Relaxed structures from a DFT study of Zr on Nb's site in Nb2O5 (C2/c)

They can include metastable forms and reference structures, such as a clean host or a free molecule. Learned potentials proposed many of the starting structures, and made any amorphous part.

A periodic cell (Nb19O50Zr, net moment 1 μB), relaxed in DD-RSH-CAM:
70
Lattice="6.3972 -7.3394 0.0298 -7.8231 -2.4465 5.3619 -4.9713 -7.3394 -5.4214" pbc="T T T"
O 0.971 -14.143 -4.064
Nb -0.754 -13.485 -4.064
Nb -3.519 -11.02 -4.064
Zr -3.539 -6.269 -3.865
O -1.753 -14.997 -3.377
O -1.728 -10.098 -3.398
O 2.139 -11.93 -2.779
O -4.208 -9.494 -2.821
O -0.765 -12.467 -2.599
O -7.162 -10.029 -2.629
O -0.783 -7.569 -2.621
O -3.231 -11.858 -2.057
O 3.167 -9.452 -2.004
O -3.253 -7.028 -1.964
Nb -4.201 -13.382 -1.428
O -6.021 -12.865 -1.351
Nb -1.42 -10.973 -1.38
Nb -7.833 -8.551 -1.424
O -6.048 -7.929 -1.361
Nb 2.165 -10.966 -1.308
O 0.366 -10.346 -1.322
Nb -4.254 -8.585 -1.302
Nb -1.404 -6.074 -1.346
Nb 2.182 -6.092 -1.328
O 0.378 -5.473 -1.324
O -2.539 -14.388 -0.689
O -8.812 -11.923 -0.743
O -2.443 -9.462 -0.687
O 3.949 -7.008 -0.669
O -2.432 -4.562 -0.685
O -4.858 -14.963 -0.271
O -4.93 -10.059 -0.119
O 1.485 -7.604 -0.116
O -4.915 -5.142 -0.119
O 1.47 -2.709 -0.115
O -7.853 -9.525 0.046
O -7.861 -14.427 0.066
O -1.483 -11.991 0.062
O -1.457 -7.077 0.106
O -1.473 -2.188 0.084
O -10.29 -10.188 0.568
O -3.956 -12.552 0.671
O -3.956 -7.664 0.681
O 2.429 -5.2 0.679
O -3.945 -2.76 0.675
O -6.749 -11.638 1.311
Nb -8.57 -11.03 1.281
O -0.356 -9.19 1.347
Nb -2.164 -8.594 1.325
O -6.766 -6.733 1.297
Nb -8.582 -6.137 1.303
Nb -4.97 -6.134 1.346
Nb -2.166 -3.701 1.323
Nb -4.958 -11.058 1.362
Nb 1.441 -8.579 1.361
O -0.357 -4.277 1.363
O -3.156 -10.103 2.008
O -9.528 -7.639 2.016
O -3.134 -5.212 1.995
O 0.766 -7.021 2.52
O -5.64 -9.531 2.569
O -5.616 -4.655 2.58
O -2.175 -7.598 2.788
O -8.574 -5.124 2.751
O -4.676 -2.113 3.339
O -4.652 -7.022 3.354
Nb -2.86 -10.971 4.024
O -1.055 -10.373 4.047
Nb -2.87 -6.103 4.019
Nb -5.651 -3.627 4.039
